Relaxed structures: TaMoSe2Te2

One point defect at a time was put into TaMoSe2Te2: Se vacancy (next to 3 Mo); Te-on-Se antisite (next to 3 Mo); H interstitial. The perfect cell has 24 atoms. Its lattice was held, and the atoms relaxed.

TaMoSe2Te2 (P3m1), relaxed in r2SCAN+rVV10 (VASP):
{"group": "P3m1", "cell": {"a": 3.501, "c": 13.631}, "sites": [["Mo", "1a", 0, 0, 0.7664], ["Se", "1a", 0, 0, 0.1143], ["Se", "1b", "1/3", "2/3", 0.8821], ["Ta", "1b", "1/3", "2/3", 0.2322], ["Te", "1a", 0, 0, 0.3727], ["Te", "1b", "1/3", "2/3", 0.6322]]}

TaMoSe2Te2 (P3m1), relaxed in rev-vdW-DF2 (Quantum ESPRESSO):
{"group": "P3m1", "cell": {"a": 3.495, "c": 13.548}, "sites": [["Mo", "1a", 0, 0, 0.7661], ["Se", "1a", 0, 0, 0.113], ["Se", "1c", "2/3", "1/3", 0.8833], ["Ta", "1c", "2/3", "1/3", 0.2328], ["Te", "1a", 0, 0, 0.3757], ["Te", "1c", "2/3", "1/3", 0.629]]}

A neutral Se vacancy (next to 3 Mo) in TaMoSe2Te2 (P3m1), 24-atom cell, relaxed in r2SCAN+rVV10 (VASP):
{"group": "P3m1", "cell": {"a": 7.002, "c": 13.631}, "sites": [["Mo", "1c", "2/3", "1/3", 0.2344], ["Mo", "3d", 0.1661, 0.3322, 0.2325], ["Se", "1c", "2/3", "1/3", 0.893], ["Se", "3d", 0.1692, 0.3384, 0.8838], ["Se", "3d", 0.5012, 0.0023, 0.1186], ["Ta", "1a", 0, 0, 0.7706], ["Ta", "3d", 0.5086, 0.0173, 0.7682], ["Te", "1a", 0, 0, 0.3629], ["Te", "1c", "2/3", "1/3", 0.6215], ["Te", "3d", 0.0059, 0.5029, 0.367], ["Te", "3d", 0.1666, 0.3331, 0.6305]]}

A neutral Se vacancy (next to 3 Mo) in TaMoSe2Te2 (P3m1), 24-atom cell, relaxed in rev-vdW-DF2 (Quantum ESPRESSO):
{"group": "P3m1", "cell": {"a": 6.99, "c": 13.548}, "sites": [["Mo", "1c", "2/3", "1/3", 0.2348], ["Mo", "3d", 0.1658, 0.3316, 0.2332], ["Se", "1c", "2/3", "1/3", 0.888], ["Se", "3d", 0.1671, 0.3341, 0.8871], ["Se", "3d", 0.5011, 0.0021, 0.1177], ["Ta", "1a", 0, 0, 0.768], ["Ta", "3d", 0.5006, 0.0012, 0.7673], ["Te", "1a", 0, 0, 0.3672], ["Te", "1c", "2/3", "1/3", 0.6243], ["Te", "3d", 0.0051, 0.5026, 0.3703], ["Te", "3d", 0.1666, 0.3331, 0.625]]}

A neutral Te-on-Se antisite (next to 3 Mo) in TaMoSe2Te2 (P3m1), 24-atom cell, relaxed in r2SCAN+rVV10 (VASP):
{"group": "P3m1", "cell": {"a": 7.002, "c": 13.631}, "sites": [["Mo", "1c", "2/3", "1/3", 0.2369], ["Mo", "3d", 0.1698, 0.3395, 0.237], ["Se", "1c", "2/3", "1/3", 0.8898], ["Se", "3d", 0, 0.5, 0.1209], ["Se", "3d", 0.169, 0.3379, 0.8813], ["Ta", "1a", 0, 0, 0.7675], ["Ta", "3d", 0.5081, 0.0163, 0.7657], ["Te", "1a", 0, 0, 0.1059], ["Te", "1a", 0, 0, 0.3676], ["Te", "1c", "2/3", "1/3", 0.6195], ["Te", "3d", 0.1666, 0.3332, 0.6275], ["Te", "3d", 0.5005, 0.0011, 0.3718]]}

A neutral Te-on-Se antisite (next to 3 Mo) in TaMoSe2Te2 (P3m1), 24-atom cell, relaxed in rev-vdW-DF2 (Quantum ESPRESSO):
{"group": "P3m1", "cell": {"a": 6.99, "c": 13.548}, "sites": [["Mo", "1c", "2/3", "1/3", 0.237], ["Mo", "3d", 0.1699, 0.3399, 0.2371], ["Se", "1c", "2/3", "1/3", 0.8903], ["Se", "3d", 0.1684, 0.3367, 0.8834], ["Se", "3d", 0.5, 0.0001, 0.1195], ["Ta", "1a", 0, 0, 0.7666], ["Ta", "3d", 0.5063, 0.0125, 0.7655], ["Te", "1a", 0, 0, 0.1038], ["Te", "1a", 0, 0, 0.3704], ["Te", "1c", "2/3", "1/3", 0.618], ["Te", "3d", 0.1666, 0.3332, 0.6244], ["Te", "3d", 0.5004, 0.0009, 0.3748]]}

A neutral H interstitial in TaMoSe2Te2 (P3m1), 24-atom cell, relaxed in r2SCAN+rVV10 (VASP):
{"group": "P3m1", "cell": {"a": 7.002, "c": 13.631}, "sites": [["H", "1c", "2/3", "1/3", 0.7613], ["Mo", "1a", 0, 0, 0.2316], ["Mo", "3d", 0.5001, 0.0002, 0.2318], ["Se", "1a", 0, 0, 0.8807], ["Se", "1b", "1/3", "2/3", 0.1162], ["Se", "3d", 0.0078, 0.5039, 0.8869], ["Se", "3d", 0.3335, 0.1667, 0.1159], ["Ta", "1b", "1/3", "2/3", 0.765], ["Ta", "3d", 0.3468, 0.1734, 0.7666], ["Te", "1a", 0, 0, 0.6306], ["Te", "1b", "1/3", "2/3", 0.3657], ["Te", "3d", 0.0023, 0.5011, 0.623], ["Te", "3d", 0.3331, 0.1666, 0.3659]]}

A neutral H interstitial in TaMoSe2Te2 (P3m1), 24-atom cell, relaxed in rev-vdW-DF2 (Quantum ESPRESSO):
{"group": "P3m1", "cell": {"a": 6.99, "c": 13.548}, "sites": [["H", "1c", "2/3", "1/3", 0.7607], ["Mo", "1a", 0, 0, 0.232], ["Mo", "3d", 0.5002, 0.0004, 0.2322], ["Se", "1a", 0, 0, 0.882], ["Se", "1b", "1/3", "2/3", 0.1152], ["Se", "3d", 0.0077, 0.5039, 0.8881], ["Se", "3d", 0.3335, 0.1667, 0.1149], ["Ta", "1b", "1/3", "2/3", 0.7643], ["Ta", "3d", 0.3461, 0.173, 0.7659], ["Te", "1a", 0, 0, 0.6277], ["Te", "1b", "1/3", "2/3", 0.3688], ["Te", "3d", 0.002, 0.501, 0.6199], ["Te", "3d", 0.3331, 0.1665, 0.3692]]}
